Relaxed structures: CaPtGeSi2

In CaPtGeSi2, every Pt atom was replaced by Ni, Cu or Ag. Each began in the structure of CaPtGeSi2, and the atoms and the lattice relaxed within its symmetry.

CaPtGeSi2 (I4mm), relaxed in optB88-vdW (VASP):
{"group": "I4mm", "cell": {"a": 4.334, "c": 10.032}, "sites": [["Ca", "2a", 0, 0, 0.9978], ["Ge", "2a", 0, 0, 0.4006], ["Pt", "2a", 0, 0, 0.6486], ["Si", "4b", 0, 0.5, 0.2557]]}

CaPtGeSi2 (I4mm), relaxed in vdW-DF3-opt2 (Quantum ESPRESSO):
{"group": "I4mm", "cell": {"a": 4.295, "c": 9.997}, "sites": [["Ca", "2a", 0, 0, 0.9974], ["Ge", "2a", 0, 0, 0.4012], ["Pt", "2a", 0, 0, 0.6481], ["Si", "4b", 0, 0.5, 0.2558]]}

CaPtGeSi2 (I4mm), relaxed in MS2 (VASP):
{"group": "I4mm", "cell": {"a": 4.278, "c": 9.933}, "sites": [["Ca", "2a", 0, 0, 0.9984], ["Ge", "2a", 0, 0, 0.4008], ["Pt", "2a", 0, 0, 0.6474], ["Si", "4b", 0, 0.5, 0.2559]]}

CaNiGeSi2 (I4mm), relaxed in PBEsol (our DFT code):
{"group": "I4mm", "cell": {"a": 4.093, "c": 9.769}, "sites": [["Ca", "2a", 0, 0, 0.9977], ["Ge", "2a", 0, 0, 0.4126], ["Ni", "2a", 0, 0, 0.6496], ["Si", "4b", 0, 0.5, 0.2492]]}

CaNiGeSi2 (I4mm), relaxed in optB88-vdW (VASP):
{"group": "I4mm", "cell": {"a": 4.16, "c": 9.864}, "sites": [["Ca", "2a", 0, 0, 0.9978], ["Ge", "2a", 0, 0, 0.4121], ["Ni", "2a", 0, 0, 0.6504], ["Si", "4b", 0, 0.5, 0.2491]]}

CaNiGeSi2 (I4mm), relaxed in vdW-DF3-opt2 (Quantum ESPRESSO):
{"group": "I4mm", "cell": {"a": 4.123, "c": 9.81}, "sites": [["Ca", "2a", 0, 0, 0.9975], ["Ge", "2a", 0, 0, 0.4127], ["Ni", "2a", 0, 0, 0.65], ["Si", "4b", 0, 0.5, 0.2491]]}

CaNiGeSi2 (I4mm), relaxed in MS2 (VASP):
{"group": "I4mm", "cell": {"a": 4.119, "c": 9.734}, "sites": [["Ca", "2a", 0, 0, 0.9991], ["Ge", "2a", 0, 0, 0.4113], ["Ni", "2a", 0, 0, 0.6489], ["Si", "4b", 0, 0.5, 0.2496]]}

CaCuGeSi2 (I4mm), relaxed in PBEsol (our DFT code):
{"group": "I4mm", "cell": {"a": 4.208, "c": 9.757}, "sites": [["Ca", "2a", 0, 0, 0.0028], ["Cu", "2a", 0, 0, 0.6451], ["Ge", "2a", 0, 0, 0.401], ["Si", "4b", 0, 0.5, 0.2548]]}

CaCuGeSi2 (I4mm), relaxed in optB88-vdW (VASP):
{"group": "I4mm", "cell": {"a": 4.274, "c": 9.889}, "sites": [["Ca", "2a", 0, 0, 0.0034], ["Cu", "2a", 0, 0, 0.6452], ["Ge", "2a", 0, 0, 0.4006], ["Si", "4b", 0, 0.5, 0.2546]]}

CaCuGeSi2 (I4mm), relaxed in vdW-DF3-opt2 (Quantum ESPRESSO):
{"group": "I4mm", "cell": {"a": 4.235, "c": 9.795}, "sites": [["Ca", "2a", 0, 0, 0.0027], ["Cu", "2a", 0, 0, 0.6452], ["Ge", "2a", 0, 0, 0.4013], ["Si", "4b", 0, 0.5, 0.2546]]}

CaCuGeSi2 (I4mm), relaxed in MS2 (VASP):
{"group": "I4mm", "cell": {"a": 4.226, "c": 9.758}, "sites": [["Ca", "2a", 0, 0, 0.0048], ["Cu", "2a", 0, 0, 0.644], ["Ge", "2a", 0, 0, 0.3993], ["Si", "4b", 0, 0.5, 0.2551]]}

CaAgGeSi2 (I4mm), relaxed in PBEsol (our DFT code):
{"group": "I4mm", "cell": {"a": 4.33, "c": 10.235}, "sites": [["Ag", "2a", 0, 0, 0.6373], ["Ca", "2a", 0, 0, 0.0045], ["Ge", "2a", 0, 0, 0.392], ["Si", "4b", 0, 0.5, 0.2623]]}

CaAgGeSi2 (I4mm), relaxed in optB88-vdW (VASP):
{"group": "I4mm", "cell": {"a": 4.411, "c": 10.328}, "sites": [["Ag", "2a", 0, 0, 0.6369], ["Ca", "2a", 0, 0, 0.0062], ["Ge", "2a", 0, 0, 0.3905], ["Si", "4b", 0, 0.5, 0.2624]]}

CaAgGeSi2 (I4mm), relaxed in vdW-DF3-opt2 (Quantum ESPRESSO):
{"group": "I4mm", "cell": {"a": 4.366, "c": 10.299}, "sites": [["Ag", "2a", 0, 0, 0.6366], ["Ca", "2a", 0, 0, 0.0051], ["Ge", "2a", 0, 0, 0.3916], ["Si", "4b", 0, 0.5, 0.2625]]}

CaAgGeSi2 (I4mm), relaxed in MS2 (VASP):
{"group": "I4mm", "cell": {"a": 4.362, "c": 10.203}, "sites": [["Ag", "2a", 0, 0, 0.6367], ["Ca", "2a", 0, 0, 0.0074], ["Ge", "2a", 0, 0, 0.3895], ["Si", "4b", 0, 0.5, 0.2624]]}

CaCuGeSi2 (I4mm), held on the lattice of CaPtGeSi2, relaxed in r2SCAN (our DFT code):
{"group": "I4mm", "cell": {"a": 4.284, "c": 9.998}, "sites": [["Ca", "2a", 0, 0, 0.0028], ["Cu", "2a", 0, 0, 0.6463], ["Ge", "2a", 0, 0, 0.3996], ["Si", "4b", 0, 0.5, 0.2549]]}

CaCuGeSi2 (I4mm), held on the lattice of CaPtGeSi2, relaxed in PBEsol (our DFT code):
{"group": "I4mm", "cell": {"a": 4.266, "c": 9.955}, "sites": [["Ca", "2a", 0, 0, 0.0028], ["Cu", "2a", 0, 0, 0.6457], ["Ge", "2a", 0, 0, 0.4005], ["Si", "4b", 0, 0.5, 0.2547]]}

CaCuGeSi2 (I4mm), held on the lattice of CaPtGeSi2, relaxed in optB88-vdW (VASP):
{"group": "I4mm", "cell": {"a": 4.334, "c": 10.033}, "sites": [["Ca", "2a", 0, 0, 0.0032], ["Cu", "2a", 0, 0, 0.6461], ["Ge", "2a", 0, 0, 0.4002], ["Si", "4b", 0, 0.5, 0.2545]]}

CaCuGeSi2 (I4mm), held on the lattice of CaPtGeSi2, relaxed in vdW-DF3-opt2 (Quantum ESPRESSO):
{"group": "I4mm", "cell": {"a": 4.295, "c": 9.997}, "sites": [["Ca", "2a", 0, 0, 0.0026], ["Cu", "2a", 0, 0, 0.646], ["Ge", "2a", 0, 0, 0.4008], ["Si", "4b", 0, 0.5, 0.2545]]}

CaCuGeSi2 (I4mm), held on the lattice of CaPtGeSi2, relaxed in MS2 (VASP):
{"group": "I4mm", "cell": {"a": 4.278, "c": 9.931}, "sites": [["Ca", "2a", 0, 0, 0.005], ["Cu", "2a", 0, 0, 0.6442], ["Ge", "2a", 0, 0, 0.399], ["Si", "4b", 0, 0.5, 0.2551]]}
